Computed properties of Ni5PdC2 (C2)

Ni5PdC2 was modelled from Ni3C (R-3c) by replacing 16.7% of the Ni by Pd in an ordered pattern.

Structure relaxed by r2SCAN in our DFT code. Relaxed separately: the hybrid HSE06 (our DFT code) and the machine-learned potential PET-OMat-S.

Computing times, on virtual CPUs of a shared AMD EPYC server
Method | k-points | One run
r2SCAN (our DFT code) | 10×10×10 | 3.6 min on 1 CPU
r2SCAN (VASP) | 10×10×10 | not given
r2SCAN+rVV10 (our DFT code) | 10×10×10 | 2.2 min on 1 CPU
HSE06 (our DFT code) | 8×8×8 | 73 s on 8 CPUs
PET-OMat-S | n/a | under 1 s on 1 CPU
One run is the wall time to compute the 8-atom cell from scratch, at fixed geometry with those k-points, plus any analysis of its bands, orbitals and charges, which differs between methods.

The properties listed below are for a state with no moment on Ni. The formation energy's elemental references include diamond-cubic C. HSE06 tends to make a metal's bands too wide and its moments too large, so a GGA is often nearer to measurement. The density of states is a broadened average over interpolated bands, and can be 20% or more from the value at the Fermi level itself.

data_Ni5PdC2
_symmetry_space_group_name_H-M 'C2'
_symmetry_Int_Tables_number 5
_cell_length_a 8.219
_cell_length_b 4.563
_cell_length_c 5.055
_cell_angle_alpha 90
_cell_angle_beta 120.34
_cell_angle_gamma 90
loop_
_atom_site_label
_atom_site_fract_x
_atom_site_fract_y
_atom_site_fract_z
C1 0.263 0.2436 0.2644
Pd1 0 0.434 0
Ni1 0 0.5759 0.5
Ni2 0.3338 0.4253 0.0042
Ni3 0.1606 0.0761 0.4898

Property | Method and value
Formation energy (eV/atom) | r2SCAN gives 0.096, HSE06 gives 0.137, PET-OMat-S gives 0.078
Volume per atom (Å³) | r2SCAN gives 10.23, HSE06 gives 10.17, PET-OMat-S gives 10.44
Bulk modulus (GPa) | PET-OMat-S gives 186
Density of states within 0.4 eV of E_F (states/eV per atom) | r2SCAN gives 0.55, HSE06 gives 0.35

It has no band gap in r2SCAN, and the states at the Fermi level are mainly Ni d. It has none in HSE06 either.

At 0 K, PET-OMat-S finds no imaginary vibration in a supercell of 64 atoms. In r2SCAN it is unstable against its elements.